Relaxed structures: AuCuSn2

Films of AuCuSn2 with (010) faces were cut to different thicknesses. Each has the bulk's composition, and bare surfaces. Indices refer to the conventional cell of the ordered crystal (Imm2). On the hexagonal axes of the simpler crystal in which Cu and Au aren't told apart, (010) is of the type {0001}. The in-plane lattice was held at the bulk's, and all atoms relaxed.

AuCuSn2 (Imm2), relaxed in PBEsol (VASP):
{"group": "Imm2", "cell": {"a": 4.272, "b": 10.492, "c": 7.299}, "sites": [["Au", "4d", 0, 0.1325, 0.0093], ["Cu", "4d", 0, 0.3822, 0.9917], ["Sn", "2a", 0, 0, 0.3482], ["Sn", "2b", 0, 0.5, 0.3252], ["Sn", "4d", 0, 0.2389, 0.6622]]}

AuCuSn2 (Imm2), relaxed in PBE (CP2K):
{"group": "Imm2", "cell": {"a": 4.375, "b": 10.714, "c": 7.525}, "sites": [["Au", "4d", 0, 0.1326, 0.0081], ["Cu", "4d", 0, 0.3821, 0.9927], ["Sn", "2a", 0, 0, 0.3456], ["Sn", "2b", 0, 0.5, 0.3255], ["Sn", "4d", 0, 0.2405, 0.6636]]}

The (010) surface of AuCuSn2 (Imm2), 5.2 Å film, relaxed in PBEsol (VASP):
8
Lattice="7.299 0 0 0 4.272 0 0 0 18.0142" pbc="T T F"
Sn 1.102 2.136 6.649
Au 3.7 2.136 7.575
Cu 0.01 0 7.8
Sn 2.469 0 9.007
Sn 6.152 2.136 9.007
Cu 0.01 0 10.214
Au 3.7 2.136 10.439
Sn 1.102 2.136 11.365

The (010) surface of AuCuSn2 (Imm2), 5.2 Å film, relaxed in PBE (CP2K):
8
Lattice="7.5234 0 0 0 4.3748 0 0 0 18.0142" pbc="T T F"
Sn 1.131 2.187 6.541
Au 3.792 2.187 7.545
Cu 0.032 0 7.769
Sn 2.535 0 9.007
Sn 6.363 2.187 9.007
Cu 0.032 0 10.245
Au 3.792 2.187 10.469
Sn 1.131 2.187 11.473

The (010) surface of AuCuSn2 (Imm2), 10.5 Å film, relaxed in PBEsol (VASP):
16
Lattice="7.299 0 0 0 4.272 0 0 0 23.26" pbc="T T F"
Sn 1.103 2.136 6.524
Au 3.62 2.136 7.647
Cu 0.037 0 7.72
Sn 6.199 2.136 8.835
Sn 2.392 0 8.923
Cu 7.176 0 10.197
Au 3.835 2.136 10.452
Sn 1.184 2.136 11.371
Sn 4.833 0 11.889
Au 0.185 0 12.808
Cu 3.527 2.136 13.063
Sn 6.042 2.136 14.337
Sn 2.549 0 14.425
Cu 3.687 2.136 15.54
Au 7.27 0 15.612
Sn 4.752 0 16.736

The (010) surface of AuCuSn2 (Imm2), 10.5 Å film, relaxed in PBE (CP2K):
16
Lattice="7.5234 0 0 0 4.3748 0 0 0 23.26" pbc="T T F"
Sn 1.137 2.187 6.383
Cu 0.06 0 7.641
Au 3.708 2.187 7.568
Sn 6.38 2.187 8.761
Sn 2.465 0 8.871
Cu 7.401 0 10.171
Au 3.951 2.187 10.428
Sn 1.23 2.187 11.384
Sn 4.992 0 11.876
Au 0.19 0 12.832
Cu 3.64 2.187 13.089
Sn 6.226 2.187 14.389
Sn 2.618 0 14.499
Cu 3.822 2.187 15.619
Au 7.47 0 15.692
Sn 4.898 0 16.877

The (010) surface of AuCuSn2 (Imm2), 15.7 Å film, relaxed in PBEsol (VASP):
24
Lattice="7.299 0 0 0 4.272 0 0 0 28.5057" pbc="T T F"
Sn 1.036 2.136 6.525
Au 3.557 2.136 7.619
Cu 0.009 0 7.756
Sn 6.137 2.136 8.826
Sn 2.368 0 8.921
Cu 7.165 0 10.224
Au 3.79 2.136 10.43
Sn 1.177 2.136 11.385
Sn 4.899 0 11.77
Au 0.162 0 12.857
Cu 3.663 2.136 13.024
Sn 2.612 0 14.253
Sn 6.102 2.136 14.253
Cu 3.663 2.136 15.482
Au 0.162 0 15.648
Sn 4.899 0 16.736
Sn 1.177 2.136 17.12
Au 3.79 2.136 18.076
Cu 7.165 0 18.282
Sn 2.368 0 19.584
Sn 6.137 2.136 19.68
Cu 0.009 0 20.75
Au 3.557 2.136 20.887
Sn 1.036 2.136 21.981

The (010) surface of AuCuSn2 (Imm2), 15.7 Å film, relaxed in PBE (CP2K):
24
Lattice="7.5234 0 0 0 4.3748 0 0 0 28.5057" pbc="T T F"
Sn 1.048 2.187 6.342
Au 3.622 2.187 7.497
Cu 0.01 0 7.651
Sn 6.302 2.187 8.704
Sn 2.432 0 8.835
Cu 7.398 0 10.156
Au 3.912 2.187 10.364
Sn 1.229 2.187 11.342
Sn 5.076 0 11.702
Au 0.173 0 12.833
Cu 3.795 2.187 13.002
Sn 2.689 0 14.253
Sn 6.313 2.187 14.253
Cu 3.795 2.187 15.504
Au 0.173 0 15.673
Sn 5.076 0 16.803
Sn 1.229 2.187 17.164
Au 3.912 2.187 18.141
Cu 7.398 0 18.349
Sn 2.432 0 19.671
Sn 6.302 2.187 19.802
Cu 0.01 0 20.855
Au 3.622 2.187 21.008
Sn 1.048 2.187 22.164
